Relaxed structures: Sn3Ge3N8

A uniaxial stress strained Sn3Ge3N8 along [1-100]. Positive strain is tensile. Indices refer to the conventional cell of the ordered crystal (P-6). The atoms and the rest of the lattice relaxed, so that the only stress is the imposed one.

Sn3Ge3N8 (P-6), -1% uniaxial strain along [1-100], relaxed in PBEsol (VASP):
{"group": "Pm", "cell": {"a": 8.358, "b": 3.245, "c": 8.359, "beta": 119.27}, "sites": [["Ge", "1a", 0.1639, 0, 0.4231], ["Ge", "1a", 0.255, 0, 0.8387], ["Ge", "1a", 0.5796, 0, 0.7419], ["N", "1a", 0.0032, 0, 0.7175], ["N", "1a", 0.2817, 0, 0.2873], ["N", "1a", 0.3333, 0, 0.6682], ["N", "1a", 0.7154, 0, 0.9936], ["N", "1b", 0.0299, 0.5, 0.369], ["N", "1b", 0.3333, 0.5, 0.9707], ["N", "1b", 0.6323, 0.5, 0.6609], ["N", "1b", 0.6671, 0.5, 0.3316], ["Sn", "1b", 0.396, 0.5, 0.2448], ["Sn", "1b", 0.7605, 0.5, 0.1505], ["Sn", "1b", 0.8488, 0.5, 0.6023]]}

Sn3Ge3N8 (P-6), +1% uniaxial strain along [1-100], relaxed in PBEsol (VASP):
{"group": "Pm", "cell": {"a": 8.371, "b": 3.241, "c": 8.464, "beta": 119.63}, "sites": [["Ge", "1a", 0.4172, 0, 0.2537], ["Ge", "1a", 0.7455, 0, 0.1648], ["Ge", "1a", 0.834, 0, 0.5764], ["N", "1a", 0.2876, 0, 0.0033], ["N", "1a", 0.6653, 0, 0.3318], ["N", "1a", 0.7159, 0, 0.7105], ["N", "1a", 0.9977, 0, 0.2881], ["N", "1b", 0.3349, 0.5, 0.6688], ["N", "1b", 0.3622, 0.5, 0.3314], ["N", "1b", 0.6691, 0.5, 0.0321], ["N", "1b", 0.9685, 0.5, 0.6318], ["Sn", "1b", 0.1541, 0.5, 0.3992], ["Sn", "1b", 0.2398, 0.5, 0.8467], ["Sn", "1b", 0.6081, 0.5, 0.7614]]}

Sn3Ge3N8 (P-6), +2% uniaxial strain along [1-100], relaxed in PBEsol (VASP):
{"group": "Pm", "cell": {"a": 8.328, "b": 3.238, "c": 8.516, "beta": 119.24}, "sites": [["Ge", "1a", 0.4144, 0, 0.2511], ["Ge", "1a", 0.7476, 0, 0.166], ["Ge", "1a", 0.8317, 0, 0.5728], ["N", "1a", 0.287, 0, 0.0023], ["N", "1a", 0.664, 0, 0.3301], ["N", "1a", 0.7151, 0, 0.7087], ["N", "1a", 0.9998, 0, 0.2926], ["N", "1b", 0.3363, 0.5, 0.671], ["N", "1b", 0.3594, 0.5, 0.3284], ["N", "1b", 0.6734, 0.5, 0.0337], ["N", "1b", 0.9674, 0.5, 0.629], ["Sn", "1b", 0.1559, 0.5, 0.4037], ["Sn", "1b", 0.2371, 0.5, 0.8458], ["Sn", "1b", 0.6108, 0.5, 0.7649]]}

Sn3Ge3N8 (P-6), +2% uniaxial strain along [1-100], other dimensions held, relaxed in PBEsol (VASP):
{"group": "Pm", "cell": {"a": 8.412, "b": 3.243, "c": 8.538, "beta": 119.51}, "sites": [["Ge", "1a", 0.4189, 0, 0.1685], ["Ge", "1a", 0.7455, 0, 0.5755], ["Ge", "1a", 0.8331, 0, 0.2494], ["N", "1a", 0.2957, 0, 0.2963], ["N", "1a", 0.6663, 0, 0.3313], ["N", "1a", 0.7087, 0, 0.0006], ["N", "1a", 0.997, 0, 0.7056], ["N", "1b", 0.3342, 0.5, 0.6694], ["N", "1b", 0.3593, 0.5, 0.036], ["N", "1b", 0.6693, 0.5, 0.6339], ["N", "1b", 0.9656, 0.5, 0.3241], ["Sn", "1b", 0.157, 0.5, 0.7657], ["Sn", "1b", 0.2422, 0.5, 0.4006], ["Sn", "1b", 0.6073, 0.5, 0.8431]]}
